Ba3Fe4As4 (Pmmm)

The starting structure is that of Eu3Pd4As4 (Pmmm), with Pd replaced by Fe, and Eu replaced by Ba.

Method
VASP relaxed the atoms and the lattice in PBE, with PBE PAW potentials (Fe_pv, As, Ba_sv_GW), a 520 eV cutoff, Gaussian smearing of 0.1 eV and 6×7×2 k-points along the computed cell's own vectors. The spins are collinear and spin–orbit coupling is left out, so no moment has an orbital part. An atom's moment is the part within a sphere round it, so the atoms' moments needn't add up to the cell's. In a test, such moments on V to Ni lay typically 0.2 to 0.4 μB from measured ordered moments. In a test, a search of spin orders like the one below ended with antiparallel spins for three in four known antiferromagnets, and with parallel ones for seven in eight ferromagnets.

Computing times, on virtual CPUs of a shared Intel Xeon server
Method | k-points | Work | Runs | Total CPU time
PBE (VASP) | 6×7×2 | 1 cell of 11 atoms, relaxed | 9 | 24 h
A total includes any relaxation, mostly from another method's geometry, and further runs for band edges, spin states, other properties or references, whose cells and meshes can differ.

A machine-learned potential finds that the relaxed structure, once disturbed, distorts and gains about 36 meV per atom or more. The PBE formation energy is against the pure elements, each relaxed by the same method, and has no fitted corrections. In a test on known compounds, such values lay typically 0.05 eV per atom from measured enthalpies, and over 0.18 in one case of ten. It doesn't show whether the crystal is stable against other compounds.

Results
Net spin moment of the 11-atom cell: PBE gives 10.68 μB
Formation energy: PBE gives −0.307 eV/atom
Volume: PBE gives 23.47 Å³ per atom

In PBE the state given has parallel spins, and no gap or one of under 0.1 eV. Its spins started with sizes of 3 μB on Fe. The crystal was first relaxed from a start with parallel spins, and two other patterns of signs were then tried at that geometry. The first state is the one given. The nearest other had antiparallel spins that cancel, and lay within 1 meV per atom of Fe of it, above or below. So small a difference leaves the true order open. The relaxation kept the symmetry of the atoms and their starting spins. Any distortions of under 0.02 Å were then averaged out.

Structure
The crystal is orthorhombic, Pmmm (No. 47), with a = 4.149 Å, b = 4.426 Å, c = 14.060 Å. These and the sites are of the conventional cell, and the computed one has 11 atoms.

Element | Site | Position | Spin moment in PBE (μB)
Fe | 2q | 0, 0, 0.2084 | 2.63
Fe | 1g | 0, 1/2, 1/2 | 2.66
Fe | 1d | 1/2, 0, 1/2 | 2.40
As | 2q | 0, 0, 0.3955 | −0.04
As | 2s | 1/2, 0, 0.1268 | 0.06
Ba | 2t | 1/2, 1/2, 0.3028 | −0.01
Ba | 1e | 0, 1/2, 0 | 0.02